Relaxed structures: CdMg3O4

Films of CdMg3O4 with (010) faces were cut to different thicknesses. Each has the bulk's composition, and bare surfaces. Indices refer to the conventional cell of the ordered crystal (Cm). On the hexagonal axes of the simpler crystal in which Mg and Cd aren't told apart, (010) is of the type {11-20}. The in-plane lattice was held at the bulk's, and all atoms relaxed.

The (010) surface of CdMg3O4 (Cm), 5.1 Å film, relaxed in PBE (VASP):
24
Lattice="10.7559 0 0 -0.037 5.872 0 0 0 16.3732" pbc="T T F"
O 3.445 0.922 6.374
O 8.773 1.082 6.528
Cd 7.98 4.961 6.534
O 5.86 4.84 6.561
O 0.683 4.986 6.625
Mg 5.321 0.798 6.677
Mg 10.666 0.848 6.691
Mg 2.595 5.082 6.654
O 6.021 1.91 8.187
Mg 8.086 1.943 8.187
O 0.51 1.983 8.187
Cd 2.732 1.967 8.187
Mg 5.344 3.839 8.187
O 8.815 3.767 8.187
Mg 0.046 3.922 8.187
O 3.347 4.092 8.187
Mg 5.321 0.798 9.696
Mg 10.666 0.848 9.682
O 0.683 4.986 9.749
Mg 2.595 5.082 9.719
O 8.773 1.082 9.845
O 5.86 4.84 9.813
Cd 7.98 4.961 9.84
O 3.445 0.922 9.999

The (010) surface of CdMg3O4 (Cm), 6.7 Å film, relaxed in PBE (VASP):
32
Lattice="10.7559 0 0 -0.037 5.872 0 0 0 18.0599" pbc="T T F"
O 3.435 0.905 6.335
O 8.784 1.08 6.509
O 5.844 4.869 6.538
Cd 7.962 4.973 6.524
Mg 5.305 0.819 6.686
O 0.704 4.981 6.712
Mg 2.609 5.075 6.71
Mg 10.656 0.82 6.765
O 6.018 1.947 8.141
Cd 2.707 1.967 8.084
Mg 8.07 1.965 8.115
Mg 5.345 3.87 8.139
O 0.496 1.951 8.244
O 8.802 3.793 8.16
Mg 0.031 3.891 8.191
O 3.345 4.07 8.221
O 8.742 1.134 9.839
O 5.856 4.887 9.816
O 3.443 0.857 9.9
Mg 10.742 0.934 9.921
Mg 5.427 0.955 9.869
O 0.621 4.883 9.919
Mg 2.674 4.901 9.945
Cd 8.067 4.903 9.976
O 6.101 2.045 11.347
Mg 8.006 2.139 11.35
Mg 5.259 3.756 11.295
Mg 10.664 3.755 11.373
O 0.485 1.933 11.522
Cd 2.602 2.037 11.536
O 3.388 4.016 11.551
O 8.795 3.841 11.725

The (010) surface of CdMg3O4 (Cm), 8.4 Å film, relaxed in PBE (VASP):
40
Lattice="10.7559 0 0 -0.037 5.872 0 0 0 19.7465" pbc="T T F"
O 3.453 0.915 6.322
O 8.766 1.065 6.521
Cd 7.951 4.958 6.489
O 5.837 4.862 6.587
Mg 5.311 0.817 6.724
Mg 10.647 0.828 6.744
O 0.709 4.996 6.68
Mg 2.616 5.084 6.675
Cd 2.698 1.968 8.071
Mg 8.075 1.95 8.144
O 8.813 3.772 8.107
O 6.024 1.941 8.193
O 0.485 1.972 8.215
Mg 0.037 3.917 8.181
Mg 5.33 3.861 8.19
O 3.334 4.073 8.194
O 3.449 0.883 9.873
Mg 5.437 0.939 9.873
Mg 10.725 0.982 9.873
O 8.703 1.123 9.873
O 5.842 4.842 9.873
O 0.605 4.921 9.873
Mg 2.659 4.925 9.873
Cd 8.067 4.867 9.873
O 0.485 1.972 11.532
O 6.024 1.941 11.553
Mg 8.075 1.95 11.602
O 8.813 3.772 11.64
Mg 0.037 3.917 11.566
Mg 5.33 3.861 11.556
O 3.334 4.073 11.552
Cd 2.698 1.968 11.676
Mg 5.311 0.817 13.022
Mg 10.647 0.828 13.003
O 0.709 4.996 13.067
Mg 2.616 5.084 13.071
O 8.766 1.065 13.225
O 5.837 4.862 13.16
Cd 7.951 4.958 13.258
O 3.453 0.915 13.424
